Relaxed structures: MgHg3S4

Biaxial strain was applied to MgHg3S4 in the (11-20) plane. Positive strain is tensile. Indices refer to the conventional cell of the ordered crystal (R3m). On the cubic axes of the simpler crystal in which Mg and Hg aren't told apart, (11-20) is of the type {110}. The atoms and the rest of the lattice relaxed, so that the only stress is the imposed one.

MgHg3S4 (R3m), relaxed in GAM (VASP):
{"group": "R3m", "cell": {"a": 4.228, "c": 41.412}, "sites": [["Hg", "3a", 0, 0, 0.0021], ["Hg", "3a", 0, 0, 0.2498], ["Hg", "3a", 0, 0, 0.497], ["Mg", "3a", 0, 0, 0.7508], ["S", "3a", 0, 0, 0.1864], ["S", "3a", 0, 0, 0.4335], ["S", "3a", 0, 0, 0.6914], ["S", "3a", 0, 0, 0.9389]]}

MgHg3S4 (R3m), relaxed in LDA (SIESTA):
{"group": "R3m", "cell": {"a": 4.111, "c": 39.65}, "sites": [["Hg", "3a", 0, 0, 0.5022], ["Hg", "3a", 0, 0, 0.7496], ["Hg", "3a", 0, 0, 0.9978], ["Mg", "3a", 0, 0, 0.249], ["S", "3a", 0, 0, 0.0616], ["S", "3a", 0, 0, 0.3104], ["S", "3a", 0, 0, 0.5661], ["S", "3a", 0, 0, 0.8134]]}

MgHg3S4 (R3m), +1.5% biaxial strain in the (11-20) plane, relaxed in r2SCAN (VASP):
{"group": "Cm", "cell": {"a": 7.302, "b": 4.089, "c": 13.927, "beta": 100.06}, "sites": [["Hg", "2a", 0.0026, 0, 0.9957], ["Hg", "2a", 0.0059, 0.5, 0.5081], ["Hg", "2a", 0.254, 0.5, 0.2511], ["Mg", "2a", 0.2488, 0, 0.7481], ["S", "2a", 0.059, 0, 0.1833], ["S", "2a", 0.0618, 0.5, 0.6967], ["S", "2a", 0.3074, 0, 0.9278], ["S", "2a", 0.3106, 0.5, 0.4391]]}

MgHg3S4 (R3m), +1.5% biaxial strain in the (11-20) plane, relaxed in PBEsol (VASP):
{"group": "Cm", "cell": {"a": 7.265, "b": 4.069, "c": 13.797, "beta": 100.11}, "sites": [["Hg", "2a", 0.0015, 0, 0.9958], ["Hg", "2a", 0.0057, 0.5, 0.507], ["Hg", "2a", 0.2534, 0.5, 0.2506], ["Mg", "2a", 0.2497, 0, 0.7479], ["S", "2a", 0.0591, 0, 0.184], ["S", "2a", 0.0622, 0.5, 0.6959], ["S", "2a", 0.3074, 0, 0.9297], ["S", "2a", 0.311, 0.5, 0.4391]]}

MgHg3S4 (R3m), +1.5% biaxial strain in the (11-20) plane, relaxed in GAM (VASP):
{"group": "Cm", "cell": {"a": 7.434, "b": 4.178, "c": 14.23, "beta": 100.03}, "sites": [["Hg", "2a", 0.2472, 0, 0.7488], ["Hg", "2a", 0.4955, 0, 0.4907], ["Hg", "2a", 0.499, 0.5, 0.0058], ["Mg", "2a", 0.2507, 0.5, 0.2517], ["S", "2a", 0.1887, 0, 0.5598], ["S", "2a", 0.1927, 0.5, 0.0747], ["S", "2a", 0.4357, 0, 0.3013], ["S", "2a", 0.4405, 0.5, 0.8172]]}

MgHg3S4 (R3m), +1.5% biaxial strain in the (11-20) plane, relaxed in LDA (SIESTA):
{"group": "Cm", "cell": {"a": 7.226, "b": 4.034, "c": 13.632, "beta": 100.18}, "sites": [["Hg", "2a", 0.0027, 0, 0.9948], ["Hg", "2a", 0.0057, 0.5, 0.5071], ["Hg", "2a", 0.2544, 0.5, 0.2502], ["Mg", "2a", 0.2489, 0, 0.7478], ["S", "2a", 0.0591, 0, 0.1839], ["S", "2a", 0.0611, 0.5, 0.6964], ["S", "2a", 0.3079, 0, 0.9305], ["S", "2a", 0.3102, 0.5, 0.4392]]}

MgHg3S4 (R3m), +3% biaxial strain in the (11-20) plane, relaxed in r2SCAN (VASP):
{"group": "Cm", "cell": {"a": 7.41, "b": 4.031, "c": 14.133, "beta": 100.06}, "sites": [["Hg", "2a", 0.0058, 0, 0.9968], ["Hg", "2a", 0.0088, 0.5, 0.5085], ["Hg", "2a", 0.2572, 0.5, 0.2519], ["Mg", "2a", 0.2489, 0, 0.7488], ["S", "2a", 0.0569, 0, 0.1827], ["S", "2a", 0.0588, 0.5, 0.6955], ["S", "2a", 0.3052, 0, 0.9274], ["S", "2a", 0.3084, 0.5, 0.4383]]}

MgHg3S4 (R3m), +3% biaxial strain in the (11-20) plane, relaxed in PBEsol (VASP):
{"group": "Cm", "cell": {"a": 7.373, "b": 4.01, "c": 14.001, "beta": 100.11}, "sites": [["Hg", "2a", 0.2435, 0, 0.7485], ["Hg", "2a", 0.4913, 0, 0.4926], ["Hg", "2a", 0.496, 0.5, 0.0029], ["Mg", "2a", 0.2497, 0.5, 0.2514], ["S", "2a", 0.1909, 0, 0.5617], ["S", "2a", 0.1952, 0.5, 0.0707], ["S", "2a", 0.4405, 0, 0.3055], ["S", "2a", 0.4429, 0.5, 0.8166]]}

MgHg3S4 (R3m), +3% biaxial strain in the (11-20) plane, relaxed in GAM (VASP):
{"group": "Cm", "cell": {"a": 7.544, "b": 4.132, "c": 14.44, "beta": 100.03}, "sites": [["Hg", "2a", 0.003, 0, 0.9947], ["Hg", "2a", 0.0057, 0.5, 0.5096], ["Hg", "2a", 0.2545, 0.5, 0.2516], ["Mg", "2a", 0.2497, 0, 0.7488], ["S", "2a", 0.0581, 0, 0.1824], ["S", "2a", 0.0632, 0.5, 0.6981], ["S", "2a", 0.306, 0, 0.9249], ["S", "2a", 0.3098, 0.5, 0.4397]]}

MgHg3S4 (R3m), +3% biaxial strain in the (11-20) plane, relaxed in LDA (SIESTA):
{"group": "Cm", "cell": {"a": 7.333, "b": 3.961, "c": 13.833, "beta": 100.18}, "sites": [["Hg", "2a", 0.2421, 0, 0.7487], ["Hg", "2a", 0.4906, 0, 0.4924], ["Hg", "2a", 0.4935, 0.5, 0.0037], ["Mg", "2a", 0.2504, 0.5, 0.2513], ["S", "2a", 0.1923, 0, 0.5618], ["S", "2a", 0.195, 0.5, 0.0702], ["S", "2a", 0.4424, 0, 0.3053], ["S", "2a", 0.4437, 0.5, 0.8168]]}

MgHg3S4 (R3m), +4.5% biaxial strain in the (11-20) plane, relaxed in r2SCAN (VASP):
{"group": "Cm", "cell": {"a": 7.518, "b": 3.978, "c": 14.339, "beta": 100.06}, "sites": [["Hg", "2a", 0.0081, 0, 0.9976], ["Hg", "2a", 0.0112, 0.5, 0.5088], ["Hg", "2a", 0.2596, 0.5, 0.2526], ["Mg", "2a", 0.2492, 0, 0.7494], ["S", "2a", 0.0551, 0, 0.1823], ["S", "2a", 0.057, 0.5, 0.6945], ["S", "2a", 0.303, 0, 0.9271], ["S", "2a", 0.3068, 0.5, 0.4377]]}

MgHg3S4 (R3m), +4.5% biaxial strain in the (11-20) plane, relaxed in PBEsol (VASP):
{"group": "Cm", "cell": {"a": 7.48, "b": 3.954, "c": 14.204, "beta": 100.11}, "sites": [["Hg", "2a", 0.2411, 0, 0.7478], ["Hg", "2a", 0.4882, 0, 0.4924], ["Hg", "2a", 0.4944, 0.5, 0.002], ["Mg", "2a", 0.2491, 0.5, 0.2508], ["S", "2a", 0.1922, 0, 0.5624], ["S", "2a", 0.198, 0.5, 0.071], ["S", "2a", 0.4423, 0, 0.3067], ["S", "2a", 0.4448, 0.5, 0.817]]}

MgHg3S4 (R3m), +4.5% biaxial strain in the (11-20) plane, relaxed in GAM (VASP):
{"group": "Cm", "cell": {"a": 7.653, "b": 4.092, "c": 14.65, "beta": 100.03}, "sites": [["Hg", "2a", 0.2445, 0, 0.7481], ["Hg", "2a", 0.4934, 0, 0.4901], ["Hg", "2a", 0.4961, 0.5, 0.0051], ["Mg", "2a", 0.2501, 0.5, 0.2508], ["S", "2a", 0.191, 0, 0.5605], ["S", "2a", 0.195, 0.5, 0.0754], ["S", "2a", 0.437, 0, 0.3022], ["S", "2a", 0.4428, 0.5, 0.8179]]}

MgHg3S4 (R3m), +4.5% biaxial strain in the (11-20) plane, relaxed in LDA (SIESTA):
{"group": "Cm", "cell": {"a": 7.44, "b": 3.893, "c": 14.035, "beta": 100.18}, "sites": [["Hg", "2a", 0.0083, 0, 0.9975], ["Hg", "2a", 0.013, 0.5, 0.5079], ["Hg", "2a", 0.2607, 0.5, 0.2523], ["Mg", "2a", 0.2504, 0, 0.7493], ["S", "2a", 0.0541, 0, 0.1828], ["S", "2a", 0.055, 0.5, 0.6931], ["S", "2a", 0.3019, 0, 0.9296], ["S", "2a", 0.3065, 0.5, 0.4374]]}

MgHg3S4 (R3m), +4.5% biaxial strain in the (11-20) plane, other dimensions held, relaxed in r2SCAN (VASP):
{"group": "Cm", "cell": {"a": 7.518, "b": 4.153, "c": 14.339, "beta": 100.06}, "sites": [["Hg", "2a", 0.2462, 0, 0.7491], ["Hg", "2a", 0.4945, 0, 0.4929], ["Hg", "2a", 0.498, 0.5, 0.0038], ["Mg", "2a", 0.25, 0.5, 0.2511], ["S", "2a", 0.1896, 0, 0.5611], ["S", "2a", 0.1932, 0.5, 0.0713], ["S", "2a", 0.4373, 0, 0.3044], ["S", "2a", 0.4413, 0.5, 0.8164]]}

MgHg3S4 (R3m), +4.5% biaxial strain in the (11-20) plane, other dimensions held, relaxed in PBEsol (VASP):
{"group": "Cm", "cell": {"a": 7.48, "b": 4.133, "c": 14.204, "beta": 100.11}, "sites": [["Hg", "2a", 0.0012, 0, 0.9967], ["Hg", "2a", 0.0055, 0.5, 0.5059], ["Hg", "2a", 0.2533, 0.5, 0.2506], ["Mg", "2a", 0.2508, 0, 0.7487], ["S", "2a", 0.0588, 0, 0.1844], ["S", "2a", 0.0627, 0.5, 0.6943], ["S", "2a", 0.3068, 0, 0.9307], ["S", "2a", 0.3108, 0.5, 0.4387]]}

MgHg3S4 (R3m), +4.5% biaxial strain in the (11-20) plane, other dimensions held, relaxed in GAM (VASP):
{"group": "Cm", "cell": {"a": 7.653, "b": 4.228, "c": 14.65, "beta": 100.03}, "sites": [["Hg", "2a", 0.2477, 0, 0.7492], ["Hg", "2a", 0.496, 0, 0.4911], ["Hg", "2a", 0.4998, 0.5, 0.006], ["Mg", "2a", 0.2501, 0.5, 0.2508], ["S", "2a", 0.1883, 0, 0.5598], ["S", "2a", 0.1929, 0.5, 0.0745], ["S", "2a", 0.4346, 0, 0.3014], ["S", "2a", 0.4405, 0.5, 0.8171]]}

MgHg3S4 (R3m), +4.5% biaxial strain in the (11-20) plane, other dimensions held, relaxed in LDA (SIESTA):
{"group": "Cm", "cell": {"a": 7.44, "b": 4.11, "c": 14.035, "beta": 100.18}, "sites": [["Hg", "2a", 0.2458, 0, 0.7498], ["Hg", "2a", 0.4941, 0, 0.4945], ["Hg", "2a", 0.498, 0.5, 0.004], ["Mg", "2a", 0.2496, 0.5, 0.2511], ["S", "2a", 0.1897, 0, 0.5613], ["S", "2a", 0.1932, 0.5, 0.0679], ["S", "2a", 0.4382, 0, 0.3059], ["S", "2a", 0.4414, 0.5, 0.8154]]}
